Zr4Cu6AlGa (Fmm2)

This crystal was modelled from Zr2Zn3Ga (Fmmm) by replacing Zn by Cu, then replacing 50% of the Ga by Al in an ordered pattern.

The geometry is from r2SCAN (VASP, 500 eV cutoff) under symmetry constraints. Values from PBEsol (Quantum ESPRESSO) and the machine-learned potential PET-OMat-S follow a separate relaxation.

Computing times, on virtual CPUs of a shared Intel Xeon server
Method | k-points | One run
r2SCAN (VASP) | 7×7×7 | not given
r2SCAN (GPAW) | 7×7×7 | 13 min on 8 CPUs
PBEsol (Quantum ESPRESSO) | 7×7×7 | not given
r2SCAN-L (VASP) | 7×7×7 | not given
PET-OMat-S | n/a | under 1 s on 1 CPU
One run is the wall time to compute the 12-atom cell from scratch, at fixed geometry with those k-points, plus any analysis of its bands, orbitals and charges, which differs between methods.

The density of states is a broadened average over interpolated bands, and can be 20% or more from the value at the Fermi level itself.

data_Zr4Cu6AlGa
_symmetry_space_group_name_H-M 'Fmm2'
_symmetry_Int_Tables_number 42
_cell_length_a 5.8
_cell_length_b 8.682
_cell_length_c 15.015
_cell_angle_alpha 90
_cell_angle_beta 90
_cell_angle_gamma 90
loop_
_atom_site_label
_atom_site_fract_x
_atom_site_fract_y
_atom_site_fract_z
Cu1 0 0 0.8326
Cu2 0 0 0.1661
Cu3 0 0.2492 0.4174
Cu4 0 0.2506 0.0838
Al1 0 0 0.6653
Ga1 0 0 0.3332
Zr1 0.25 0.25 0.2514
Zr2 0.2586 0 0.4987

Method | Formation energy (eV/atom) | Volume per atom (Å³) | Density of states within 0.4 eV of E_F (states/eV per atom)
r2SCAN | −0.266 | 15.75 | 0.61
PBEsol | −0.285 | 15.24 | 0.55
PET-OMat-S | −0.266 | 15.99 | n/a

It has no band gap in r2SCAN, and the states at the Fermi level are mainly Zr d and Cu d.

At 0 K, PET-OMat-S finds a vibration that is very soft or unstable.